SnSiO4 (R-3m)

SnSiO4 was derived from GeSiO4 (R-3m; itself made from SiO2 by substitution) by replacing Ge by Sn.

Method
We optimised the atoms and lattice with plane-wave PBE in VASP, keeping the symmetry. We then ran the hybrid HSE06@PBE (GPAW) and LAK (VASP) on the result. For comparison we relaxed it with the machine-learned potential MACE-MPA-0.

Computing times, on virtual CPUs of a shared server
Method | k-points | One run
PBE (VASP) | 6×6×6 | not given
LAK (VASP) | 6×6×6 | not given
HSE06@PBE (GPAW) | 3×3×3 | 6.7 min on 6 CPUs
MACE-MPA-0 | n/a | under 1 s on 1 CPU
One run is the wall time to compute the 12-atom cell from scratch, at fixed geometry with those k-points, plus any analysis of its bands, orbitals and charges, which differs between methods.

A machine-learned potential finds that this structure, once disturbed, distorts and gains at least 64 meV per atom.

Properties
Band gap (eV): PBE gives 2.59, HSE06@PBE gives 4.48, LAK gives 3.34
Formation energy (eV/atom): PBE gives −1.989, MACE-MPA-0 gives −2.138
Volume per atom (Å³): PBE gives 22.81, MACE-MPA-0 gives 22.86
Harmonic-mean electron mass (m_e): PBE gives 0.531, LAK gives 0.550

In PBE the gap is nearly direct; the valence edge is mainly O p; the conduction edge is mainly Sn s and O s.

Stability
At 0 K, MACE-MPA-0 finds it unstable, with imaginary vibration at the zone centre (down to 136i cm⁻¹).

Structure
The crystal is trigonal (R-3m). Its primitive cell in POSCAR format:
SnSiO4
1.0
2.8928 5.0104 0
-2.8928 5.0104 0
0 -3.3403 9.4427
O Si Sn
8 2 2
Direct
0.5 0.5 0.5
0.2287 0.7707 0.2281
0.7707 0.2287 0.2281
0.2287 0.2287 0.2281
0 0 0
0.7713 0.2293 0.7719
0.2293 0.7713 0.7719
0.7713 0.7713 0.7719
0.0572 0.0572 0.1715
0.9428 0.9428 0.8285
0.4321 0.4321 0.2962
0.5679 0.5679 0.7038

Si has 4 O at 1.62 Å; Sn has 4 O at 1.92 Å.